Relaxed structures: PdCuBr6

Sheets with different numbers of (010) layers were taken from layered PdCuBr6, stacked as in the bulk. Indices refer to the conventional cell of the ordered crystal (C2/m). Each sheet stands free in vacuum, and its atoms and in-plane lattice relaxed.

PdCuBr6 (C2/m), spin-polarized, relaxed in rVV10:
{"group": "C2/m", "cell": {"a": 6.661, "b": 10.498, "c": 6.489, "beta": 104.38}, "sites": [["Br", "4i", 0.1489, 0.5, 0.2223], ["Br", "8j", 0.1288, 0.1641, 0.2755], ["Cu", "2a", 0, 0, 0], ["Pd", "2c", 0, 0, 0.5]]}

A sheet of PdCuBr6 (C2/m), 1 layer, spin-polarized, relaxed in r2SCAN+D3(BJ):
8
Lattice="6.3322 0.0668 0 -1.5503 6.4211 0 0 0 16.4454" pbc="T T F"
Br 1.55 0.867 6.542
Br 3.232 5.621 6.542
Cu 0 0 8.223
Pd 3.166 0.033 8.223
Br 4.386 2.23 8.223
Br 0.396 4.258 8.223
Br 1.55 0.867 9.903
Br 3.232 5.621 9.903

A sheet of PdCuBr6 (C2/m), 1 layer, spin-polarized, relaxed in rVV10:
8
Lattice="6.4469 0.0041 0 -1.6419 6.414 0 0 0 16.4454" pbc="T T F"
Br 1.578 0.852 6.512
Br 3.227 5.567 6.512
Cu 0 0 8.223
Pd 3.223 0.002 8.223
Br 4.452 2.278 8.223
Br 0.353 4.14 8.223
Br 1.578 0.852 9.933
Br 3.227 5.567 9.933

A sheet of PdCuBr6 (C2/m), 2 layers, spin-polarized, relaxed in r2SCAN+D3(BJ):
16
Lattice="6.3432 0.0972 0 -1.5228 6.4233 0 0 0 21.6952" pbc="T T F"
Br 1.545 0.875 6.462
Br 3.275 5.646 6.462
Cu 0 0 8.136
Pd 3.172 0.049 8.145
Br 4.373 2.252 8.148
Br 0.447 4.268 8.148
Br 1.541 0.849 9.83
Br 3.279 5.672 9.83
Br 4.04 2.46 11.866
Br 0.78 4.061 11.866
Br 1.208 1.056 13.547
Br 3.612 5.464 13.547
Cu -0.761 3.212 13.559
Pd 2.41 3.26 13.551
Br 4.037 2.434 15.233
Br 0.784 4.087 15.233

A sheet of PdCuBr6 (C2/m), 2 layers, spin-polarized, relaxed in rVV10:
16
Lattice="6.4977 0.0006 0 -1.658 6.4364 0 0 0 21.6952" pbc="T T F"
Br 1.584 0.846 6.497
Br 3.256 5.591 6.497
Cu 0 0 8.191
Pd 3.249 0 8.206
Br 4.457 2.277 8.211
Br 0.382 4.16 8.211
Br 1.579 0.793 9.931
Br 3.26 5.644 9.931
Br 4.089 2.426 11.764
Br 0.75 4.011 11.764
Br 1.211 0.941 13.484
Cu -0.829 3.218 13.504
Pd 2.42 3.218 13.489
Br 3.628 5.496 13.484
Br 4.085 2.372 15.198
Br 0.755 4.065 15.198
